Computed properties of CdSiF6 (P4/mmm)

CdSiF6 was derived from MgSiF6 (P4/mmm; itself made from AlF3 by substitution) by replacing Mg by Cd.

VASP relaxed the cell in rev-vdW-DF2, with PBE PAW potentials (F, Si, Cd), a 520 eV cutoff, Gaussian smearing of 0.1 eV.

Computing times, on virtual CPUs of a shared server
Method | k-points | One run
rev-vdW-DF2 (VASP) | 9×9×4 | not given
r2SCAN (GPAW) | 9×9×4 | 2.1 min on 8 CPUs
One run is the wall time to compute the 8-atom cell from scratch, at fixed geometry with those k-points, plus any analysis of its bands, orbitals and charges, which differs between methods.

A machine-learned potential finds that this structure, once disturbed, distorts and gains at least 319 meV per atom. The density of states is a broadened average over interpolated bands, and can be 20% or more from the value at the Fermi level itself.

data_CdSiF6
_symmetry_space_group_name_H-M 'P4/mmm'
_symmetry_Int_Tables_number 123
_cell_length_a 4.012
_cell_length_b 4.012
_cell_length_c 8.645
_cell_angle_alpha 90
_cell_angle_beta 90
_cell_angle_gamma 90
loop_
_atom_site_label
_atom_site_fract_x
_atom_site_fract_y
_atom_site_fract_z
F1 0 0.5 0
F2 0 0 0.3165
F3 0 0.5 0.5
Cd1 0 0 0
Si1 0 0 0.5

Property | rev-vdW-DF2
Formation energy (eV/atom) | −2.398
Volume per atom (Å³) | 17.40
Density of states at E_F (states/eV per atom) | 0.08

It has no band gap in rev-vdW-DF2, and the states at the Fermi level are mainly F p and Si s.